Hf2ZnCu (P4/mmm)

Hf2ZnCu was built from Hf2PdCu (P4/mmm) by replacing Pd by Zn.

How was it computed?
The geometry is from r2SCAN (our DFT code, 500 eV cutoff) under symmetry constraints. Values from PBEsol (our DFT code) follow a separate relaxation.

Computing times, on virtual CPUs of a shared AMD EPYC server
Method | k-points | One run
r2SCAN (our DFT code) | 11×11×6 | 37 s on 1 CPU
PBEsol (our DFT code) | 11×11×6 | 22 s on 1 CPU
rMS-RPBEl (VASP) | 11×11×6 | not given
LAK (VASP) | 11×11×6 | not given
HSE06 (our DFT code) | 9×9×5 | 43 s on 4 CPUs
One run is the wall time to compute the 4-atom cell from scratch, at fixed geometry with those k-points, plus any analysis of its bands, orbitals and charges, which differs between methods.

The plasma energy is the unscreened one, from the bands' slopes on the Fermi surface, which was sampled on a fine grid of its own, and not on the k-mesh. It is not the plasmon's energy, which is shifted by transitions between bands. Among metals that have been measured, Drude fits to optical data mostly come within 10% of such values for simple and noble metals. They are up to about 40% lower for transition metals and their compounds, and lower still for strongly correlated ones. The mean over directions is a root mean square. Spin-orbit coupling can matter with Hf: in tests on metals with 5d elements, it lowered the plasma energy by 5% typically and 17% at most. The product ρλ of resistivity and mean free path follows from the Fermi surface alone, which was sampled on a fine grid of its own, and not on the k-mesh. It assumes one mean free path λ for all electrons, and gives neither ρ nor λ by itself. The smaller it is, the less resistivity a thin film's or wire's surfaces add. As a guide to real films it is rough: among metals that have been measured, fits to resistivity against thickness match it for some, and are larger for most, at times tenfold. The mean over directions is a harmonic one. Spin-orbit coupling can matter with Hf: in tests on W and Pt, it raised ρλ by 10 to 25%.

What does the calculation predict?
Property | Method and value
Formation energy (eV/atom) | r2SCAN gives −0.144, PBEsol gives −0.145
Volume per atom (Å³) | r2SCAN gives 17.19, PBEsol gives 16.81
Drude plasma energy (mean over directions), in eV | r2SCAN gives 3.78, PBEsol gives 3.84
Resistivity times mean free path, ρλ (mean over directions), in 10⁻¹⁶ Ω m² | r2SCAN gives 10.7, PBEsol gives 11.1

It has no band gap in r2SCAN, and the states at the Fermi level are mainly Hf d. It has none in HSE06 either.

What is known of its stability?
At 0 K, PBEsol finds an imaginary vibration in a supercell of 128 atoms, which may only come from too few k-points.

Where are the atoms?
The crystal is tetragonal (P4/mmm). Its primitive cell in JSON:
{"lattice_angstrom": [[3.2333, 0.0, 0.0], [0.0, 3.2333, 0.0], [0.0, 0.0, 6.5769]], "species": ["Cu", "Zn", "Hf", "Hf"], "fractional": [[0.5, 0.5, 0.5], [0.5, 0.5, 0.0], [0.0, 0.0, 0.2559], [0.0, 0.0, 0.7441]]}